HfZr2VO8 (Pmm2)

HfZr2VO8 was derived from HfZr3O8 (P-4m2; itself made from ZrO2 by substitution) by replacing 33.3% of the Zr by Ti in an ordered pattern, then replacing Ti by V.

Method
We optimised the atoms and lattice with plane-wave PBE, keeping the symmetry. For comparison we relaxed it with the machine-learned potential PET-OMat-S.

Computing times, on virtual CPUs of a shared Intel Xeon (Granite Rapids) server
Method | k-points | One run
PBE | 8×8×3 | 3.2 min on 2 CPUs
r2SCAN | 8×8×3 | 3.7 min on 2 CPUs
HSE06 | 5×5×2 | 4 min on 4 CPUs
PET-OMat-S | n/a | under 1 s on 1 CPU
One run is the wall time to compute the 12-atom cell from scratch, at fixed geometry with those k-points, plus any analysis of its bands, orbitals and charges, which differs between methods.

A machine-learned potential finds that this structure, once disturbed, distorts and gains at least 54 meV per atom. PBE often misses the gap of magnetic compounds like this one. Bulk HfZr2VO8 was computed with parallel spins. At its relaxed geometry under PBE, the lower of two antiparallel starts ends within 15 meV per magnetic atom, so the true order is left open.

Structure
The crystal is orthorhombic (Pmm2). Its primitive cell in POSCAR format:
HfZr2VO8
1.0
3.5563 0 0
0 3.5524 0
0 0 10.4646
O V Zr Hf
8 1 2 1
Direct
0 0.5 0.8985
0 0.5 0.1514
0.5 0 0.0916
0.5 0 0.8352
0 0.5 0.4075
0 0.5 0.6658
0.5 0 0.6023
0.5 0 0.3476
0 0 0.7504
0 0 0.2497
0.5 0.5 0.5055
0.5 0.5 0.9943

Hf has 8 O at 2.04 to 2.43 Å; Zr has 8 O at 2.04 to 2.44 Å; V has 8 O at 1.98 to 2.36 Å.

Properties
Formation energy (eV/atom): PBE gives −3.018
Spin moment per atom (μB): PBE gives 0.08
Volume per atom (Å³): PBE gives 11.02, PET-OMat-S gives 11.04

It has no band gap in PBE.

Stability
At 0 K, PET-OMat-S finds it unstable, with imaginary vibration at the zone centre (down to 102i cm⁻¹).